Crystal record: BeHgSi2P4 (I-4)

BeHgSi2P4 was derived from BeZnSi2P4 (I-4) by replacing Zn by Hg.

r2SCAN: meta-GGA DFT (our DFT code), gave the structure
HSE06: hybrid DFT (VASP), relaxed for itself

Computing times, on virtual CPUs of a shared AMD EPYC server
Method | k-points | One run
r2SCAN (our DFT code) | 7×7×7 | 50 s on 1 CPU
r2SCAN (VASP) | 7×7×7 | not given
mBJ (VASP) | 7×7×7 | not given
TASK (VASP) | 7×7×7 | not given
DD-PBE0+SOC (our DFT code) | 4×4×4 | 2.1 min on 4 CPUs
HSE06 (VASP) | 3×3×3 | not given
One run is the wall time to compute the 8-atom cell from scratch, at fixed geometry with those k-points, plus any analysis of its bands, orbitals and charges, which differs between methods. One run of DD-PBE0+SOC (our DFT code) leaves out the run for its permittivity. Semilocal runs correct the energies, forces and stresses of HSE06 (VASP) for a coarse k-mesh, and a single run's time leaves them out.

Spin-orbit coupling is left out of the properties listed below, though the crystal holds Hg. The formation energy's elemental references include orthorhombic P. For the thermal conductivity, force constants were fitted to randomly displaced supercells, with k-meshes of their own, for the phonons' Boltzmann equation with three-phonon, four-phonon and isotope scattering. The crystal is perfect, ordered and at its 0 K volume, and conduction and scattering by electrons are left out. With r2SCAN or PBEsol, half of about 90 measured crystals came within a fifth and nine in ten within a factor of 2, not counting the softest and most anharmonic, for which no value is given. A random alloy can conduct several times less than an ordered one, and tens of times less if its masses differ widely. A learned potential lacks long-range dipole forces, and is typically 10 to 25% from DFT. The HSE06 k-mesh is coarse, which can put its gap about 0.05 eV off.

data_BeHgSi2P4
_symmetry_space_group_name_H-M 'I-4'
_symmetry_Int_Tables_number 82
_cell_length_a 5.361
_cell_length_b 5.361
_cell_length_c 10.484
_cell_angle_alpha 90
_cell_angle_beta 90
_cell_angle_gamma 90
loop_
_atom_site_label
_atom_site_fract_x
_atom_site_fract_y
_atom_site_fract_z
Be1 0 0 0
Si1 0 0 0.5
Si2 0 0.5 0.25
P1 0.2253 0.266 0.1144
Hg1 0.5 0 0.25

At 0 K, r2SCAN finds no imaginary vibration at the zone centre.

Property | r2SCAN | HSE06
Band gap (eV) | 1.46 | 1.91
Formation energy (eV/atom) | −0.252 | −0.246
Volume per atom (Å³) | 18.83 | 18.72
Mean lattice thermal conductivity at 300 K (W/(m K)) | 14.6 | n/a

In r2SCAN the gap is indirect; the valence edge is mainly P p; the conduction edge is mainly P p and Si s.